Trigonal Rb3K2LiP2 from first principles

This crystal was built from Rb3K2AgSb2 (R-3m) by replacing Ag by Li, then replacing Sb by P.

Method
We optimised the atoms and lattice with plane-wave HSE06 in our DFT code, keeping the symmetry. For comparison we relaxed it with r2SCAN (our DFT code) and the machine-learned potential PET-OMat-S+D3(BJ).

Computing times, on virtual CPUs of a shared AMD EPYC server
Method | k-points | One run
HSE06 (our DFT code) | 5×5×5 | 34 s on 4 CPUs
r2SCAN (our DFT code) | 5×5×5 | 41 s on 1 CPU
mBJ (VASP) | 5×5×5 | not given
TASK (VASP) | 5×5×5 | not given
DD-RSH-CAM (VASP) | 3×3×3 | not given
PET-OMat-S+D3(BJ) | n/a | under 1 s on 1 CPU
One run is the wall time to compute the 8-atom cell from scratch, at fixed geometry with those k-points, plus any analysis of its bands, orbitals and charges, which differs between methods. One run of DD-RSH-CAM (VASP) leaves out the run for its permittivity.

The formation energy's elemental references include orthorhombic P.

Properties
Band gap (eV): HSE06 gives 1.39, r2SCAN gives 1.26
Formation energy (eV/atom): HSE06 gives −0.290, r2SCAN gives −0.399, PET-OMat-S+D3(BJ) gives −0.315
Volume per atom (Å³): HSE06 gives 32.43, r2SCAN gives 32.13, PET-OMat-S+D3(BJ) gives 30.94
Bulk modulus (GPa): HSE06 gives 16, r2SCAN gives 17
Harmonic-mean electron mass (m_e): HSE06 gives 0.196, r2SCAN gives 0.210
Shear modulus (GPa): HSE06 gives 8, r2SCAN gives 8

In HSE06 the gap is indirect. TASK in the program VASP disagrees on the band gap, giving 2.91 eV. mBJ in the program VASP disagrees on the band gap, giving 1.98 eV.

Stability
At 0 K, PBEsol in our DFT code finds no imaginary vibration at the zone centre, though PET-OMat-S+D3(BJ) finds it unstable, with imaginary vibration at the zone centre (down to 30i cm⁻¹).

Structure
The crystal is trigonal (R-3m). Its primitive cell in fractional coordinates:
a, b, c = 5.745, 5.745, 9.664 Å; α, β, γ = 107.29°, 90°, 120°
K 0.7155 0.4311 0.1466
K 0.2845 0.5689 0.8534
Rb 0 0 0
Rb 0.8685 0.737 0.6055
Rb 0.1315 0.263 0.3945
Li 0.5 0 0.5
P 0.5874 0.1747 0.7621
P 0.4126 0.8253 0.2379